Relaxed structures: Y4RuCu3

The outermost plane of Cu on both faces of a (110) film of Y4RuCu3 was replaced by Mn, Ni or Zn. The film has 24 atoms in its cell. They relaxed, at the in-plane lattice that an earlier step gave it.

A (110) film of Y4RuCu3, about 7 Å thick, relaxed in PBEsol:
24
Lattice="13.7415 0 0 0 4.8021 0 0 0 17.8021" pbc="T T F"
Y 1.603 2.401 6.462
Y 5.127 2.401 6.472
Y 8.615 2.401 6.472
Y 12.139 2.401 6.462
Ru 0 0 6.718
Cu 3.381 0 6.7
Cu 6.871 0 6.733
Cu 10.361 0 6.7
Y 1.628 0 8.901
Y 5.123 0 8.901
Y 8.618 0 8.901
Y 12.114 0 8.901
Ru 0 2.401 8.901
Cu 3.458 2.401 8.901
Cu 6.871 2.401 8.901
Cu 10.283 2.401 8.901
Ru 0 0 11.084
Cu 3.381 0 11.102
Cu 6.871 0 11.069
Cu 10.361 0 11.102
Y 1.603 2.401 11.34
Y 5.127 2.401 11.33
Y 8.615 2.401 11.33
Y 12.139 2.401 11.34

A (110) film of Y4RuCu3, about 7 Å thick, relaxed in r2SCAN:
24
Lattice="13.7415 0 0 0 4.8021 0 0 0 17.8021" pbc="T T F"
Y 1.609 2.401 6.407
Y 5.126 2.401 6.425
Y 8.615 2.401 6.425
Y 12.132 2.401 6.407
Ru 0 0 6.669
Cu 3.373 0 6.662
Cu 6.871 0 6.695
Cu 10.368 0 6.662
Y 1.629 0 8.901
Y 5.125 0 8.901
Y 8.617 0 8.901
Y 12.113 0 8.901
Ru 0 2.401 8.901
Cu 3.448 2.401 8.901
Cu 6.871 2.401 8.901
Cu 10.294 2.401 8.901
Ru 0 0 11.134
Cu 3.373 0 11.141
Cu 6.871 0 11.107
Cu 10.368 0 11.141
Y 1.609 2.401 11.395
Y 5.126 2.401 11.377
Y 8.615 2.401 11.377
Y 12.132 2.401 11.395

A (110) film of Y4RuCu3, about 7 Å thick, with Mn for the outermost Cu, spin-polarized, relaxed in PBEsol:
24
Lattice="13.7415 0 0 0 4.8021 0 0 0 17.8793" pbc="T T F"
Mn 3.442 0 6.535
Mn 10.3 0 6.535
Y 1.59 2.401 6.489
Y 5.127 2.401 6.487
Y 8.614 2.401 6.487
Y 12.152 2.401 6.489
Ru 0 0 6.754
Mn 6.871 0 6.783
Y 1.631 0 8.94
Y 5.124 0 8.94
Y 8.618 0 8.94
Y 12.111 0 8.94
Ru 0 2.401 8.94
Cu 3.364 2.401 8.94
Cu 6.871 2.401 8.94
Cu 10.378 2.401 8.94
Ru 0 0 11.125
Mn 6.871 0 11.097
Mn 3.442 0 11.345
Mn 10.3 0 11.345
Y 1.59 2.401 11.39
Y 5.127 2.401 11.392
Y 8.614 2.401 11.392
Y 12.152 2.401 11.39

A (110) film of Y4RuCu3, about 7 Å thick, with Mn for the outermost Cu, spin-polarized, relaxed in r2SCAN:
24
Lattice="13.7415 0 0 0 4.8021 0 0 0 17.8793" pbc="T T F"
Mn 3.311 0 6.313
Mn 10.43 0 6.313
Mn 6.871 0 6.379
Y 1.565 2.401 6.427
Y 12.177 2.401 6.427
Y 5.1 2.401 6.504
Y 8.641 2.401 6.504
Ru 0 0 6.676
Y 1.625 0 8.94
Y 5.096 0 8.94
Y 8.646 0 8.94
Y 12.116 0 8.94
Ru 0 2.401 8.94
Cu 3.358 2.401 8.94
Cu 6.871 2.401 8.94
Cu 10.383 2.401 8.94
Ru 0 0 11.203
Y 5.1 2.401 11.375
Y 8.641 2.401 11.375
Mn 6.871 0 11.5
Y 1.565 2.401 11.452
Y 12.177 2.401 11.452
Mn 3.311 0 11.566
Mn 10.43 0 11.566

A (110) film of Y4RuCu3, about 7 Å thick, with Ni for the outermost Cu, relaxed in PBEsol:
24
Lattice="13.7415 0 0 0 4.8021 0 0 0 17.8793" pbc="T T F"
Y 1.648 2.401 6.529
Y 5.142 2.401 6.536
Y 8.599 2.401 6.536
Y 12.094 2.401 6.529
Ru 0 0 6.782
Ni 3.439 0 6.862
Ni 6.871 0 6.886
Ni 10.302 0 6.862
Y 1.658 0 8.94
Y 5.135 0 8.94
Y 8.606 0 8.94
Y 12.084 0 8.94
Ru 0 2.401 8.94
Cu 3.427 2.401 8.94
Cu 6.871 2.401 8.94
Cu 10.314 2.401 8.94
Ni 3.439 0 11.017
Ni 6.871 0 10.994
Ni 10.302 0 11.017
Ru 0 0 11.097
Y 5.142 2.401 11.343
Y 8.599 2.401 11.343
Y 1.648 2.401 11.35
Y 12.094 2.401 11.35

A (110) film of Y4RuCu3, about 7 Å thick, with Ni for the outermost Cu, relaxed in r2SCAN:
24
Lattice="13.7415 0 0 0 4.8021 0 0 0 17.8793" pbc="T T F"
Y 1.658 2.401 6.475
Y 5.145 2.401 6.486
Y 8.597 2.401 6.486
Y 12.084 2.401 6.475
Ru 0 0 6.726
Ni 3.429 0 6.821
Ni 10.312 0 6.821
Ni 6.871 0 6.86
Y 1.654 0 8.94
Y 5.126 0 8.94
Y 8.615 0 8.94
Y 12.087 0 8.94
Ru 0 2.401 8.94
Cu 3.409 2.401 8.94
Cu 6.871 2.401 8.94
Cu 10.332 2.401 8.94
Ni 6.871 0 11.019
Ni 3.429 0 11.058
Ni 10.312 0 11.058
Ru 0 0 11.153
Y 1.658 2.401 11.405
Y 5.145 2.401 11.393
Y 8.597 2.401 11.393
Y 12.084 2.401 11.405

A (110) film of Y4RuCu3, about 7 Å thick, with Zn for the outermost Cu, relaxed in PBEsol:
24
Lattice="13.7415 0 0 0 4.8021 0 0 0 17.8793" pbc="T T F"
Y 1.573 2.401 6.47
Y 5.109 2.401 6.518
Y 8.633 2.401 6.518
Y 12.168 2.401 6.47
Zn 3.324 0 6.55
Zn 6.871 0 6.571
Zn 10.418 0 6.55
Ru 0 0 6.731
Y 1.61 0 8.94
Y 5.109 0 8.94
Y 8.632 0 8.94
Y 12.132 0 8.94
Ru 0 2.401 8.94
Cu 3.375 2.401 8.94
Cu 6.871 2.401 8.94
Cu 10.366 2.401 8.94
Ru 0 0 11.148
Zn 3.324 0 11.329
Zn 6.871 0 11.308
Zn 10.418 0 11.329
Y 1.573 2.401 11.409
Y 5.109 2.401 11.362
Y 8.633 2.401 11.362
Y 12.168 2.401 11.409

A (110) film of Y4RuCu3, about 7 Å thick, with Zn for the outermost Cu, relaxed in r2SCAN:
24
Lattice="13.7415 0 0 0 4.8021 0 0 0 17.8793" pbc="T T F"
Y 1.582 2.401 6.418
Y 5.113 2.401 6.43
Y 8.629 2.401 6.43
Y 12.159 2.401 6.418
Zn 3.326 0 6.513
Zn 6.871 0 6.515
Zn 10.415 0 6.513
Ru 0 0 6.683
Y 1.617 0 8.94
Y 5.122 0 8.94
Y 8.619 0 8.94
Y 12.125 0 8.94
Ru 0 2.401 8.94
Cu 3.399 2.401 8.94
Cu 6.871 2.401 8.94
Cu 10.343 2.401 8.94
Ru 0 0 11.196
Zn 3.326 0 11.366
Zn 6.871 0 11.364
Zn 10.415 0 11.366
Y 5.113 2.401 11.45
Y 8.629 2.401 11.45
Y 1.582 2.401 11.462
Y 12.159 2.401 11.462
